Computed properties of K3BrI2 (Imm2)

K3BrI2 was modelled from Ag3BrI2 (Imm2) by replacing Ag by K.

Method
PBEsol: plane-wave DFT (VASP), gave the structure
HSE06: hybrid DFT (VASP), at the PBEsol geometry
PET-OMAD-S: machine-learned potential, relaxed for itself

Computing times, on virtual CPUs of a shared Intel Xeon server
Method | k-points | One run
PBEsol (VASP) | 6×6×6 | 4.2 min on 1 CPU
HSE06 (VASP) | 4×4×4 | 9.6 min on 16 CPUs
PET-OMAD-S | n/a | under 1 s on 1 CPU
One run is the wall time to compute the 6-atom cell from scratch, at fixed geometry with those k-points, plus any analysis of its bands, orbitals and charges, which differs between methods. Semilocal runs correct the energies, forces and stresses of HSE06 (VASP) for a coarse k-mesh, and a single run's time leaves them out.

Spin-orbit coupling is left out of the properties listed below, though the crystal holds I. The formation energy's elemental references include the Br2 molecule and the I2 molecule. The HSE06 k-mesh is coarse, which can put its gap about 0.05 eV off.

Structure
The crystal is orthorhombic (Imm2). Its primitive cell in POSCAR format:
K3BrI2
1.0
-5.417 0 0
0 0 -7.6221
2.7085 -8.1914 -3.811
Br K I
1 3 2
Direct
0.5 0.766 0
0 0.9882 0
0.6587 0.3696 0.3175
0.3413 0.6871 0.6825
0.8358 0.4253 0.6716
0.1642 0.0969 0.3284

Properties
Band gap (eV): PBEsol gives 3.85, HSE06 gives 4.82
Formation energy (eV/atom): PBEsol gives −1.581, PET-OMAD-S gives −1.561
Volume per atom (Å³): PBEsol gives 56.37, PET-OMAD-S gives 55.92
Mean static permittivity: PBEsol gives 3.6
Harmonic-mean electron mass (m_e): PBEsol gives 0.456, HSE06 gives 0.456
Long-wavelength refractive index: PBEsol gives 1.49
Highest TO phonon at Γ (cm⁻¹): PBEsol gives 120, PET-OMAD-S gives 121

In PBEsol the gap is nearly direct; the valence edge is mainly I p; the conduction edge is mainly I s and K s.

Stability
At 0 K, PBEsol finds almost no stiffness against one strain.